Relaxed structures: BaAg2BiAs

Films of BaAg2BiAs with (100) faces were cut to different thicknesses. Each has the bulk's composition, and bare surfaces. Indices refer to the conventional cell of the ordered crystal (P4/nmm). The in-plane lattice was held at the bulk's, and all atoms relaxed.

The (100) surface of BaAg2BiAs (P4/nmm), 4.7 Å film, relaxed in PBEsol:
10
Lattice="4.6832 0 0 0 11.5129 0 0 0 15.3413" pbc="T T F"
Ag 0 11.372 6.536
Bi 0 5.864 6.569
As 2.342 10.194 6.569
Ba 2.342 2.522 6.726
Ag 2.342 7.662 6.682
Ba 0 8.991 8.615
Ag 0 3.851 8.659
Ag 2.342 0.141 8.805
As 0 1.319 8.772
Bi 2.342 5.649 8.772

The (100) surface of BaAg2BiAs (P4/nmm), 4.7 Å film, relaxed in r2SCAN:
10
Lattice="4.7409 0 0 0 11.7078 0 0 0 15.3413" pbc="T T F"
Ag 0 11.537 6.487
Bi 0 5.942 6.583
Ag 2.37 7.799 6.62
As 2.37 10.36 6.603
Ba 2.37 2.568 6.742
Ba 0 9.14 8.599
As 0 1.348 8.739
Ag 0 3.909 8.721
Bi 2.37 5.766 8.758
Ag 2.37 0.171 8.855

The (100) surface of BaAg2BiAs (P4/nmm), 7.0 Å film, relaxed in PBEsol:
15
Lattice="4.6832 0 0 0 11.5129 0 0 0 17.6827" pbc="T T F"
Bi 0 5.725 6.307
As 2.342 10.282 6.365
Ag 2.342 7.696 6.467
Ba 2.342 2.491 6.675
Ag 0 11.304 6.951
As 0 1.669 8.841
Ag 0 4.257 8.841
Bi 2.342 5.873 8.841
Ba 0 8.628 8.841
Ag 2.342 11.146 8.841
Ag 0 11.304 10.731
Ba 2.342 2.491 11.007
Ag 2.342 7.696 11.216
As 2.342 10.282 11.318
Bi 0 5.725 11.376

The (100) surface of BaAg2BiAs (P4/nmm), 7.0 Å film, relaxed in r2SCAN:
15
Lattice="4.7409 0 0 0 11.7078 0 0 0 17.6827" pbc="T T F"
Bi 0 5.815 6.274
As 2.37 10.486 6.333
Ag 2.37 7.865 6.39
Ba 2.37 2.497 6.67
Ag 0 11.489 7.013
As 0 1.785 8.841
Ag 0 4.396 8.841
Bi 2.37 5.985 8.841
Ba 0 8.712 8.841
Ag 2.37 11.191 8.841
Ag 0 11.489 10.67
Ba 2.37 2.497 11.013
Ag 2.37 7.865 11.292
As 2.37 10.486 11.35
Bi 0 5.815 11.408

The (100) surface of BaAg2BiAs (P4/nmm), 9.4 Å film, relaxed in PBEsol:
20
Lattice="4.6832 0 0 0 11.5129 0 0 0 20.024" pbc="T T F"
Bi 0 5.866 6.369
Ag 2.342 7.79 6.535
As 2.342 10.335 6.573
Ba 2.342 2.346 6.702
Ag 0 11.289 6.675
Ag 0 4.087 8.722
Bi 2.342 5.821 8.676
As 0 1.525 8.784
Ba 0 8.842 8.858
Ag 2.342 11.399 9.03
Ag 0 0.114 10.994
Ba 2.342 2.671 11.167
As 2.342 9.988 11.24
Bi 0 5.692 11.348
Ag 2.342 7.426 11.302
Ag 2.342 0.224 13.349
Ba 0 9.167 13.322
As 0 1.178 13.451
Ag 0 3.723 13.489
Bi 2.342 5.647 13.655
